Pu4BiN3 (Pm-3m)

Pu4BiN3 was modelled from PuBi (Fm-3m) by replacing 75% of the Bi by Sb in an ordered pattern, then replacing Sb by N.

Structure relaxed by PBEsol in our DFT code. Also run on that structure: the hybrid HSE06 (our DFT code).

Computing times, on virtual CPUs of a shared AMD EPYC server
Method | k-points | One run
PBEsol (our DFT code) | 7×7×7 | 78 s on 1 CPU
v2-sregTM (VASP) | 7×7×7 | not given
r2SCAN (our DFT code) | 7×7×7 | 47 s on 2 CPUs
HSE06 (our DFT code) | 6×6×6 | 2.1 min on 16 CPUs
One run is the wall time to compute the 8-atom cell from scratch, at fixed geometry with those k-points, plus any analysis of its bands, orbitals and charges, which differs between methods.

A machine-learned potential finds that this structure, once disturbed, distorts and gains at least 802 meV per atom. In compounds of U, Np and Pu the orbital moment opposes the spin and is usually the larger, so a spin moment doesn't compare with a measured moment. Several 5f metals to which DFT gives moments, such as δ-Pu and UAl2, really have no magnetic order. Spin-orbit coupling is left out of the properties listed below, though it is strong in a 5f shell. Energies that count from Pu use its fcc form with parallel spins, and not the stable α phase. PBEsol: Without a Hubbard U, the 5f levels lie too near the Fermi level, and PBEsol's volumes for magnetic 5f compounds are typically 4 to 5% below the measured ones. HSE06: A partly filled 5f shell can settle in one of several states, which need not be the lowest, nor the same in every cell. HSE06 tends to make a metal's bands too wide and its moments too large, so a GGA is often nearer to measurement. Bulk Pu4BiN3 was computed with parallel spins. At its relaxed geometry under PBEsol, the lower of two antiparallel starts ends about 100 meV per magnetic atom higher, and no other order was tried.

Cubic, Pm-3m (No. 221), with a = 5.398 Å
N 3d (0, 0, 1/2)
Bi 1b (1/2, 1/2, 1/2)
Pu 3c (0, 1/2, 1/2), 1a (0, 0, 0)

Formation energy (eV/atom): PBEsol gives −0.284
Spin moment per atom (μB): PBEsol gives 2.49, HSE06 gives 2.50
Volume per atom (Å³): PBEsol gives 19.66
Bulk modulus (GPa): PBEsol gives 109

It has no band gap in PBEsol, and the states at the Fermi level are mainly Pu f. It has none in HSE06 either. r2SCAN in our DFT code disagrees on the formation energy, giving −0.484 eV/atom. rVV10 in our DFT code disagrees on the volume per atom, giving 21.19 Å³. PBEsol+SOC in the program VASP has no result, as its spins turn away from the axis along which they started.

At 0 K, the machine-learned potential PET-OMat-S finds it unstable, with imaginary vibration at the zone centre (down to 170i cm⁻¹).